Relaxed structures: In2Al2SbPAs2

The amount of Mg in In2Al2SbPAs2 was varied, by putting it in place of one In atom (next to 1 As, 1 P and 2 Sb) in cells of 32 and 16 atoms. In each cell the atoms and the lattice relaxed.

Mg substituting for In (next to 1 As, 1 P and 2 Sb) in In2Al2SbPAs2 (Pm), 12.5% Mg, spin-polarized, relaxed in r2SCAN (VASP):
32
Lattice="-8.2039 0.0161 -5.9999 8.2039 0.0161 -5.9999 0 -8.4532 -5.9771" pbc="T T T"
In -2.037 -7.142 -14.877
In 2.037 -7.142 -14.877
As 0 -3.321 -13.538
P -4.095 -7.211 -13.352
P 0 -7.171 -13.364
P 4.095 -7.211 -13.352
In 0 -1.024 -12.186
Al -4.103 -5.263 -11.978
Al 0 -5.263 -11.983
Al 4.103 -5.263 -11.978
As -6.149 -5.156 -10.586
As -2.057 -5.204 -10.589
As 2.057 -5.204 -10.589
As 6.149 -5.156 -10.586
Sb -2.097 -1.1 -10.336
Sb 2.097 -1.1 -10.336
Al -2.034 -3.377 -8.965
Al 2.034 -3.377 -8.965
Al -6.155 -3.319 -8.951
Al 6.155 -3.319 -8.951
In -2.046 -7.216 -8.866
In 2.046 -7.216 -8.866
As 0 -3.376 -7.58
As -4.091 -3.344 -7.563
As 4.091 -3.344 -7.563
P 0 -7.22 -7.327
Mg 0 -1.04 -6.461
In -4.004 -1.047 -6.179
In 4.004 -1.047 -6.179
Al 0 -5.261 -5.983
Sb -1.852 -1.117 -4.362
Sb 1.852 -1.117 -4.362

Mg substituting for In (next to 1 As, 1 P and 2 Sb) in In2Al2SbPAs2 (Pm), 12.5% Mg, spin-polarized, relaxed in PBE (VASP):
32
Lattice="-8.2804 0.0159 -6.06 8.2804 0.0159 -6.06 0 -8.5336 -6.0374" pbc="T T T"
In -2.056 -7.207 -15.021
In 2.056 -7.207 -15.021
As 0 -3.353 -13.675
P -4.133 -7.282 -13.484
P 4.133 -7.282 -13.484
P 0 -7.238 -13.496
In 0 -1.032 -12.3
Al -4.141 -5.316 -12.107
Al 0 -5.316 -12.106
Al 4.141 -5.316 -12.107
As -2.077 -5.258 -10.698
As 2.077 -5.258 -10.698
As -6.205 -5.205 -10.696
As 6.205 -5.205 -10.696
Sb -2.117 -1.111 -10.431
Sb 2.117 -1.111 -10.431
Al -2.054 -3.413 -9.059
Al 2.054 -3.413 -9.059
Al -6.213 -3.349 -9.044
Al 6.213 -3.349 -9.044
In -2.065 -7.287 -8.949
In 2.065 -7.287 -8.949
As 0 -3.409 -7.658
As -4.129 -3.372 -7.641
As 4.129 -3.372 -7.641
P 0 -7.288 -7.397
Mg 0 -1.046 -6.55
In -4.032 -1.054 -6.226
In 4.032 -1.054 -6.226
Al 0 -5.316 -6.046
Sb -1.841 -1.129 -4.406
Sb 1.841 -1.129 -4.406

Mg substituting for In (next to 1 As, 1 P and 2 Sb) in In2Al2SbPAs2 (Pm), 25% Mg, relaxed in r2SCAN (VASP):
16
Lattice="-4.0327 0.0143 -6.0316 4.0327 0.0143 -6.0316 0 -8.5153 0.0203" pbc="T T T"
Al -2.028 -3.38 -9.003
Al 2.028 -3.38 -9.003
In -2.026 -7.22 -8.923
In 2.026 -7.22 -8.923
As 0 -3.378 -7.571
P 0 -7.262 -7.359
In 0 -1.057 -6.207
Al 0 -5.314 -5.981
As -2.041 -5.225 -4.605
As 2.041 -5.225 -4.605
Sb -2.166 -1.124 -4.347
Sb 2.166 -1.124 -4.347
As 0 -3.379 -1.567
P 0 -7.265 -1.352
Mg 0 -1.059 -0.452
Al 0 -5.313 -0.035

Mg substituting for In (next to 1 As, 1 P and 2 Sb) in In2Al2SbPAs2 (Pm), 25% Mg, relaxed in PBE (VASP):
16
Lattice="-4.0698 0.0132 -6.0875 4.0698 0.0132 -6.0875 0 -8.5983 0.0187" pbc="T T T"
Al -2.043 -3.415 -9.092
Al 2.043 -3.415 -9.092
In -2.041 -7.293 -9.001
In 2.041 -7.293 -9.001
As 0 -3.411 -7.64
P 0 -7.334 -7.421
In 0 -1.066 -6.244
Al 0 -5.371 -6.041
As -2.062 -5.278 -4.653
As 2.062 -5.278 -4.653
Sb -2.21 -1.137 -4.383
Sb 2.21 -1.137 -4.383
As 0 -3.408 -1.587
P 0 -7.335 -1.368
Mg 0 -1.064 -0.472
Al 0 -5.367 -0.044
